Relaxed structures: PdCu4

One point defect at a time was put into PdCu4: Pd vacancy; B interstitial. The perfect cell has 30 atoms. Its lattice was held, and the atoms relaxed.

PdCu4 (C2/m), relaxed in PBEsol:
{"group": "C2/m", "cell": {"a": 8.115, "b": 3.653, "c": 5.738, "beta": 135.0}, "sites": [["Cu", "4i", 0.096, 0.5, 0.7924], ["Cu", "4i", 0.1962, 0, 0.6003], ["Pd", "2a", 0, 0, 0]]}

PdCu4 (C2/m), relaxed in r2SCAN+D3(BJ)-ATM:
{"group": "C2/m", "cell": {"a": 8.128, "b": 3.66, "c": 5.747, "beta": 135.0}, "sites": [["Cu", "4i", 0.0958, 0.5, 0.7919], ["Cu", "4i", 0.1958, 0, 0.6003], ["Pd", "2a", 0, 0, 0]]}

A neutral Pd vacancy in PdCu4 (C2/m), 30-atom cell, relaxed in r2SCAN:
{"group": "C2/m", "cell": {"a": 8.152, "b": 11.016, "c": 8.152, "beta": 90.0}, "sites": [["Cu", "4i", 0.1012, 0, 0.2921], ["Cu", "4i", 0.105, 0.5, 0.8008], ["Cu", "4i", 0.1989, 0, 0.6057], ["Cu", "4i", 0.2086, 0.5, 0.0999], ["Cu", "8j", 0.0995, 0.1633, 0.8047], ["Cu", "8j", 0.1071, 0.3332, 0.2987], ["Cu", "8j", 0.1974, 0.1644, 0.1007], ["Cu", "8j", 0.1997, 0.3336, 0.6064], ["Pd", "2d", 0, 0.5, 0.5], ["Pd", "4g", 0, 0.3341, 0], ["Pd", "4h", 0, 0.1666, 0.5]]}

A neutral Pd vacancy in PdCu4 (C2/m), 30-atom cell, relaxed in PBEsol:
{"group": "C2/m", "cell": {"a": 8.115, "b": 10.96, "c": 8.115, "beta": 90.0}, "sites": [["Cu", "4i", 0.1011, 0, 0.2923], ["Cu", "4i", 0.1044, 0.5, 0.8007], ["Cu", "4i", 0.199, 0, 0.6051], ["Cu", "4i", 0.2083, 0.5, 0.0999], ["Cu", "8j", 0.0994, 0.1633, 0.8047], ["Cu", "8j", 0.1067, 0.3332, 0.2988], ["Cu", "8j", 0.1974, 0.1644, 0.1005], ["Cu", "8j", 0.1996, 0.3335, 0.6061], ["Pd", "2d", 0, 0.5, 0.5], ["Pd", "4g", 0, 0.3341, 0], ["Pd", "4h", 0, 0.1665, 0.5]]}

A neutral Pd vacancy in PdCu4 (C2/m), 30-atom cell, relaxed in r2SCAN+D3(BJ)-ATM:
{"group": "C2/m", "cell": {"a": 8.128, "b": 10.98, "c": 8.128, "beta": 90.0}, "sites": [["Cu", "4i", 0.1011, 0, 0.2917], ["Cu", "4i", 0.1049, 0.5, 0.8007], ["Cu", "4i", 0.199, 0, 0.6055], ["Cu", "4i", 0.2091, 0.5, 0.0999], ["Cu", "8j", 0.0994, 0.1632, 0.8048], ["Cu", "8j", 0.1073, 0.3332, 0.2987], ["Cu", "8j", 0.1973, 0.1643, 0.1006], ["Cu", "8j", 0.1996, 0.3336, 0.6066], ["Pd", "2d", 0, 0.5, 0.5], ["Pd", "4g", 0, 0.3342, 0], ["Pd", "4h", 0, 0.1666, 0.5]]}

A neutral B interstitial in PdCu4 (C2/m), 30-atom cell, relaxed in r2SCAN:
{"group": "C2/m", "cell": {"a": 8.152, "b": 11.016, "c": 8.152, "beta": 90.0}, "sites": [["B", "2b", 0, 0.5, 0], ["Cu", "4i", 0.0987, 0, 0.3011], ["Cu", "4i", 0.1118, 0.5, 0.7871], ["Cu", "4i", 0.2002, 0, 0.5967], ["Cu", "4i", 0.2106, 0.5, 0.1151], ["Cu", "8j", 0.104, 0.3323, 0.3028], ["Cu", "8j", 0.1049, 0.1654, 0.7956], ["Cu", "8j", 0.2008, 0.1648, 0.1074], ["Cu", "8j", 0.2009, 0.3324, 0.602], ["Pd", "2a", 0, 0, 0], ["Pd", "2d", 0, 0.5, 0.5], ["Pd", "4g", 0, 0.3215, 0], ["Pd", "4h", 0, 0.1672, 0.5]]}

A neutral B interstitial in PdCu4 (C2/m), 30-atom cell, relaxed in PBEsol:
{"group": "C2/m", "cell": {"a": 8.115, "b": 10.96, "c": 8.115, "beta": 90.0}, "sites": [["B", "2b", 0, 0.5, 0], ["Cu", "4i", 0.0985, 0, 0.3011], ["Cu", "4i", 0.1117, 0.5, 0.7871], ["Cu", "4i", 0.2001, 0, 0.5965], ["Cu", "4i", 0.2108, 0.5, 0.1148], ["Cu", "8j", 0.1036, 0.3324, 0.3025], ["Cu", "8j", 0.1045, 0.1654, 0.7957], ["Cu", "8j", 0.2009, 0.3323, 0.6017], ["Cu", "8j", 0.2011, 0.1647, 0.1069], ["Pd", "2a", 0, 0, 0], ["Pd", "2d", 0, 0.5, 0.5], ["Pd", "4g", 0, 0.3214, 0], ["Pd", "4h", 0, 0.1672, 0.5]]}

A neutral B interstitial in PdCu4 (C2/m), 30-atom cell, relaxed in r2SCAN+D3(BJ)-ATM:
{"group": "C2/m", "cell": {"a": 8.128, "b": 10.98, "c": 8.128, "beta": 90.0}, "sites": [["B", "2b", 0, 0.5, 0], ["Cu", "4i", 0.0987, 0, 0.3011], ["Cu", "4i", 0.1119, 0.5, 0.7871], ["Cu", "4i", 0.2003, 0, 0.5967], ["Cu", "4i", 0.2107, 0.5, 0.1152], ["Cu", "8j", 0.104, 0.3323, 0.3027], ["Cu", "8j", 0.1049, 0.1654, 0.7956], ["Cu", "8j", 0.2009, 0.3323, 0.602], ["Cu", "8j", 0.201, 0.1648, 0.1074], ["Pd", "2a", 0, 0, 0], ["Pd", "2d", 0, 0.5, 0.5], ["Pd", "4g", 0, 0.3212, 0], ["Pd", "4h", 0, 0.1672, 0.5]]}
